Orthorhombic Ni2Co5CuAl8 from first principles

This crystal was modelled from RuCu3Al4 (Cmmm; itself made from AlCu by substitution) by replacing Ru by Ni, then replacing 83.3% of the Cu by Co in an ordered pattern.

r2SCAN: meta-GGA DFT (VASP), gave the structure
PBEsol: plane-wave DFT (VASP), relaxed for itself
MACE-MPA-0: machine-learned potential, relaxed for itself

Computing times, on virtual CPUs of a shared Intel Xeon server
Method | k-points | One run
r2SCAN (VASP) | 6×5×6 | not given
r2SCAN (GPAW) | 6×5×6 | 34 min on 8 CPUs
PBEsol (VASP) | 6×5×6 | not given
MACE-MPA-0 | n/a | 1 s on 1 CPU
One run is the wall time to compute the 16-atom cell from scratch, at fixed geometry with those k-points, plus any analysis of its bands, orbitals and charges, which differs between methods.

r2SCAN tends to overstate a metal's moments. The spins were started parallel, and another order may lie lower.

{"space_group": "Amm2 (No. 38)", "abc_angstrom": [5.747, 5.698, 11.436], "angles": [90, 90, 90], "sites": [["Al", "8f", 0.2541, 0.2593, 0.3754], ["Al", "8f", 0.2555, 0.2514, 0.1245], ["Co", "2a", 0, 0, 0.7472], ["Co", "2b", 0.5, 0, 0.7476], ["Cu", "2a", 0, 0, 0.2516], ["Co", "2b", 0.5, 0, 0.2535], ["Co", "2a", 0, 0, 0.0015], ["Co", "2b", 0.5, 0, 0.0029], ["Ni", "2a", 0, 0, 0.4993], ["Ni", "2b", 0.5, 0, 0.4968]]}

At 0 K, MACE-MPA-0 finds no imaginary vibration at the zone centre. Its r2SCAN energy of mixing from NiCu3Al4 and NiCo3Al4 in the Cmmm structure is −19 meV/atom.

Formation energy (eV/atom): r2SCAN gives −0.563, PBEsol gives −0.576, MACE-MPA-0 gives −0.568
Spin moment per atom (μB): r2SCAN gives 0.24, PBEsol gives 0.07
Volume per atom (Å³): r2SCAN gives 11.70, PBEsol gives 11.59, MACE-MPA-0 gives 11.86
Bulk modulus (GPa): MACE-MPA-0 gives 175

It has no band gap in r2SCAN. The force field EAM disagrees on the volume per atom, giving 13.19 Å³.